Relaxed structures: VReS4

In a sheet of VReS4, a fraction x of the S atoms was replaced by Se. Every composition used one cell of 6 atoms with 4 of these sites, and the atoms and the in-plane lattice relaxed.

A sheet of VReSeS3, relaxed in PBE (VASP):
6
Lattice="0 -5.4926 0 3.1639 0 0 0 0 16.1063" pbc="T T F"
S 0 -3.692 6.532
S 1.582 -0.892 6.499
Re 1.582 -2.716 8.022
V 0 -0.018 8.024
S 1.582 -0.891 9.534
Se 0 -3.691 9.71

A sheet of VReSe2S2, relaxed in PBE (VASP):
6
Lattice="0 -5.5497 0 3.1991 0 0 0 0 16.1515" pbc="T T F"
Se 0 -3.725 6.386
S 1.6 -0.9 6.604
Re 1.6 -2.763 8.075
V 0 0 8.077
S 0 -3.73 9.55
Se 1.6 -0.906 9.762

A sheet of VReSe3S, relaxed in PBE (VASP):
6
Lattice="0 -5.6277 0 3.2393 0 0 0 0 16.1967" pbc="T T F"
Se 0 -3.782 6.421
S 1.62 -0.911 6.596
Re 1.62 -2.776 8.065
V 0 -0.024 8.07
Se 0 -3.782 9.695
Se 1.62 -0.918 9.742

A sheet of VReSe4, relaxed in PBE (VASP):
6
Lattice="0 -5.6985 0 3.2763 0 0 0 0 16.242" pbc="T T F"
Se 0 -3.826 6.491
Se 1.638 -0.929 6.49
Re 1.638 -2.835 8.121
V 0 -0.001 8.121
Se 0 -3.826 9.751
Se 1.638 -0.929 9.752
